Relaxed structures: Y17SbB36

A second Sb atom was put on Y sites at different distances from the first, in Sb-doped YB2. All runs used one cell of 54 atoms, in which the atoms and the lattice relaxed.

Y17SbB36 (R-3m), relaxed in r2SCAN:
{"group": "R-3m", "cell": {"a": 9.829, "c": 23.408}, "sites": [["B", "18h", 0.1084, 0.5542, 0.7544], ["B", "18h", 0.1085, 0.5543, 0.5792], ["B", "18h", 0.1097, 0.5549, 0.0821], ["B", "18h", 0.1098, 0.5549, 0.9181], ["B", "18h", 0.1099, 0.5549, 0.2502], ["B", "18h", 0.11, 0.555, 0.4162], ["Sb", "3a", 0, 0, 0], ["Y", "3b", 0, 0, 0.5], ["Y", "6c", 0, 0, 0.1663], ["Y", "6c", 0, 0, 0.3334], ["Y", "18f", 0, 0.3286, 0], ["Y", "18g", 0, 0.332, 0.5]]}

Y17SbB36 (R-3m), relaxed in PBEsol:
{"group": "R-3m", "cell": {"a": 9.753, "c": 23.136}, "sites": [["B", "18h", 0.1085, 0.5543, 0.7543], ["B", "18h", 0.1086, 0.5543, 0.5792], ["B", "18h", 0.1099, 0.5549, 0.9182], ["B", "18h", 0.11, 0.555, 0.082], ["B", "18h", 0.1101, 0.5551, 0.4162], ["B", "18h", 0.1102, 0.5551, 0.2503], ["Sb", "3a", 0, 0, 0], ["Y", "3b", 0, 0, 0.5], ["Y", "6c", 0, 0, 0.1664], ["Y", "6c", 0, 0, 0.3333], ["Y", "18f", 0, 0.3285, 0], ["Y", "18g", 0, 0.332, 0.5]]}

Y8SbB18 (C2/m), close pair, relaxed in r2SCAN:
{"group": "C2/m", "cell": {"a": 16.715, "b": 9.827, "c": 9.668, "beta": 124.86}, "sites": [["B", "4i", 0.0291, 0, 0.3051], ["B", "4i", 0.0368, 0.5, 0.7978], ["B", "4i", 0.1428, 0, 0.5287], ["B", "4i", 0.147, 0.5, 0.0187], ["B", "4i", 0.193, 0, 0.1401], ["B", "4i", 0.1953, 0.5, 0.6328], ["B", "8j", 0.0243, 0.3338, 0.311], ["B", "8j", 0.0304, 0.1652, 0.8021], ["B", "8j", 0.1394, 0.3345, 0.5235], ["B", "8j", 0.1413, 0.1652, 0.0246], ["B", "8j", 0.1971, 0.165, 0.6394], ["B", "8j", 0.1989, 0.3348, 0.1354], ["Sb", "4g", 0, 0.3132, 0], ["Y", "2a", 0, 0, 0], ["Y", "2d", 0, 0.5, 0.5], ["Y", "4h", 0, 0.1648, 0.5], ["Y", "4i", 0.1551, 0.5, 0.3104], ["Y", "4i", 0.1649, 0, 0.8308], ["Y", "8j", 0.1661, 0.1673, 0.3321], ["Y", "8j", 0.167, 0.3324, 0.8309]]}

Y8SbB18 (C2/m), close pair, relaxed in PBEsol:
{"group": "C2/m", "cell": {"a": 16.515, "b": 9.75, "c": 9.564, "beta": 124.62}, "sites": [["B", "4i", 0.0291, 0, 0.305], ["B", "4i", 0.0363, 0.5, 0.798], ["B", "4i", 0.1428, 0, 0.528], ["B", "4i", 0.1466, 0.5, 0.0191], ["B", "4i", 0.1931, 0, 0.14], ["B", "4i", 0.1957, 0.5, 0.633], ["B", "8j", 0.0244, 0.3335, 0.3106], ["B", "8j", 0.0304, 0.165, 0.8022], ["B", "8j", 0.1397, 0.3342, 0.5239], ["B", "8j", 0.1414, 0.165, 0.0246], ["B", "8j", 0.197, 0.1653, 0.6388], ["B", "8j", 0.1986, 0.3344, 0.1355], ["Sb", "4g", 0, 0.3163, 0], ["Y", "2a", 0, 0, 0], ["Y", "2d", 0, 0.5, 0.5], ["Y", "4h", 0, 0.1649, 0.5], ["Y", "4i", 0.1561, 0.5, 0.3126], ["Y", "4i", 0.1652, 0, 0.8307], ["Y", "8j", 0.1658, 0.1676, 0.3315], ["Y", "8j", 0.167, 0.3324, 0.8309]]}

Y8SbB18 (R3m), middle pair, relaxed in r2SCAN:
{"group": "R3m", "cell": {"a": 9.769, "c": 23.579}, "sites": [["B", "9b", 0.106, 0.553, 0.7554], ["B", "9b", 0.1067, 0.5533, 0.4119], ["B", "9b", 0.1085, 0.5543, 0.2499], ["B", "9b", 0.1091, 0.5545, 0.9167], ["B", "9b", 0.1097, 0.5548, 0.5834], ["B", "9b", 0.1099, 0.5549, 0.0824], ["B", "9b", 0.2197, 0.4393, 0.4112], ["B", "9b", 0.22, 0.44, 0.7548], ["B", "9b", 0.2209, 0.4419, 0.9168], ["B", "9b", 0.2212, 0.4424, 0.2499], ["B", "9b", 0.2215, 0.443, 0.5833], ["B", "9b", 0.2216, 0.4432, 0.0843], ["Sb", "3a", 0, 0, 0.0102], ["Sb", "3a", 0, 0, 0.8233], ["Y", "3a", 0, 0, 0.1679], ["Y", "3a", 0, 0, 0.3328], ["Y", "3a", 0, 0, 0.5005], ["Y", "3a", 0, 0, 0.6655], ["Y", "18c", 0.0013, 0.33, 0.9994], ["Y", "18c", 0.0047, 0.3367, 0.5006]]}

Y8SbB18 (R3m), middle pair, relaxed in PBEsol:
{"group": "R3m", "cell": {"a": 9.7, "c": 23.262}, "sites": [["B", "9b", 0.1067, 0.5533, 0.7552], ["B", "9b", 0.1074, 0.5537, 0.4123], ["B", "9b", 0.1087, 0.5544, 0.5834], ["B", "9b", 0.1091, 0.5546, 0.2499], ["B", "9b", 0.1091, 0.5546, 0.9167], ["B", "9b", 0.1101, 0.5551, 0.0824], ["B", "9b", 0.22, 0.44, 0.4115], ["B", "9b", 0.2204, 0.4408, 0.7544], ["B", "9b", 0.221, 0.442, 0.5833], ["B", "9b", 0.2212, 0.4424, 0.9167], ["B", "9b", 0.2212, 0.4425, 0.25], ["B", "9b", 0.2217, 0.4435, 0.0843], ["Sb", "3a", 0, 0, 0.0071], ["Sb", "3a", 0, 0, 0.8263], ["Y", "3a", 0, 0, 0.1677], ["Y", "3a", 0, 0, 0.333], ["Y", "3a", 0, 0, 0.5003], ["Y", "3a", 0, 0, 0.6656], ["Y", "18c", 0.0013, 0.33, 0.9996], ["Y", "18c", 0.0047, 0.3367, 0.5004]]}

Y8SbB18 (C2/c), far pair, relaxed in r2SCAN:
{"group": "C2/c", "cell": {"a": 16.729, "b": 9.757, "c": 9.678, "beta": 124.67}, "sites": [["B", "8f", 0.027, 0.0842, 0.0573], ["B", "8f", 0.0273, 0.4178, 0.0558], ["B", "8f", 0.0324, 0.2484, 0.5494], ["B", "8f", 0.138, 0.0843, 0.2767], ["B", "8f", 0.1435, 0.4156, 0.2745], ["B", "8f", 0.1452, 0.2489, 0.7743], ["B", "8f", 0.1943, 0.2502, 0.3865], ["B", "8f", 0.1943, 0.0842, 0.8892], ["B", "8f", 0.2008, 0.4154, 0.8859], ["Sb", "4e", 0, 0.4184, 0.75], ["Y", "4e", 0, 0.0898, 0.75], ["Y", "4e", 0, 0.2533, 0.25], ["Y", "8f", 0.1633, 0.2525, 0.0765], ["Y", "8f", 0.1658, 0.4181, 0.58], ["Y", "8f", 0.1661, 0.0825, 0.5823]]}

Y8SbB18 (C2/c), far pair, relaxed in PBEsol:
{"group": "C2/c", "cell": {"a": 16.529, "b": 9.686, "c": 9.576, "beta": 124.44}, "sites": [["B", "8f", 0.0269, 0.084, 0.0573], ["B", "8f", 0.0275, 0.4174, 0.0559], ["B", "8f", 0.0323, 0.2485, 0.5496], ["B", "8f", 0.1381, 0.0842, 0.2769], ["B", "8f", 0.1435, 0.4155, 0.2745], ["B", "8f", 0.145, 0.249, 0.7742], ["B", "8f", 0.1943, 0.084, 0.8891], ["B", "8f", 0.1946, 0.2501, 0.3868], ["B", "8f", 0.2007, 0.4155, 0.8858], ["Sb", "4e", 0, 0.4172, 0.75], ["Y", "4e", 0, 0.0893, 0.75], ["Y", "4e", 0, 0.2536, 0.25], ["Y", "8f", 0.1634, 0.2523, 0.0767], ["Y", "8f", 0.1656, 0.4184, 0.5796], ["Y", "8f", 0.1661, 0.0825, 0.5823]]}
